Tetragonal W2MnPtNi2 from first principles

This crystal was built from Fe2CoPtNi2 (P4mm; itself made from NiFe by substitution) by replacing Fe by W, then replacing Co by Mn.

Method
Structure relaxed by r2SCAN in our DFT code. Relaxed separately: PBEsol (our DFT code) and the machine-learned potential PET-OMat-S.

Computing times, on virtual CPUs of a shared AMD EPYC server
Method | k-points | One run
r2SCAN (our DFT code) | 14×14×3 | 2.3 min on 1 CPU
PBEsol (our DFT code) | 14×14×3 | 78 s on 1 CPU
HLE17 (VASP) | 14×14×3 | not given
r2SCAN+SOC (VASP) | 14×14×3 | not given
LAK (VASP) | 14×14×3 | not given
PET-OMat-S | n/a | under 1 s on 1 CPU
One run is the wall time to compute the 6-atom cell from scratch, at fixed geometry with those k-points, plus any analysis of its bands, orbitals and charges, which differs between methods.

r2SCAN tends to overstate a metal's moments. The formation energy's elemental references include antiferromagnetic fcc Mn. The density of states is a broadened average over interpolated bands, and can be 20% or more from the value at the Fermi level itself. Bulk W2MnPtNi2 was computed with parallel spins. At its relaxed geometry under PBEsol, the lower of two antiparallel starts ends about 40 meV per magnetic atom lower, so the moment, gap and stability given are not the ground state's. That test may not hold for r2SCAN, which finds much larger moments.

Properties
Property | r2SCAN | PBEsol | PET-OMat-S
Formation energy (eV/atom) | −0.043 | −0.016 | −0.016
Spin moment per atom (μB) | 0.66 | 0.39 | n/a
Volume per atom (Å³) | 13.63 | 13.09 | 13.53
Bulk modulus (GPa) | 239 | 261 | 66
Density of states at E_F (states/eV per atom) | 0.56 | 0.93 | n/a

It has no band gap in r2SCAN, and the states at the Fermi level are mainly W d and Ni d. RPA@PBEsol in the program VASP has no result, as its orbitals don't keep the cell's spin state.

Stability
At 0 K, PBEsol finds no imaginary vibration at the zone centre.

Structure
The crystal is tetragonal (P4mm). Its primitive cell in fractional coordinates:
a, b, c = 2.684, 2.684, 11.346 Å; α, β, γ = 90°, 90°, 90°
W 0 0 0.0029
W 0 0 0.6784
Mn 0.5 0.5 0.4941
Ni 0.5 0.5 0.1601
Ni 0.5 0.5 0.8406
Pt 0 0 0.3239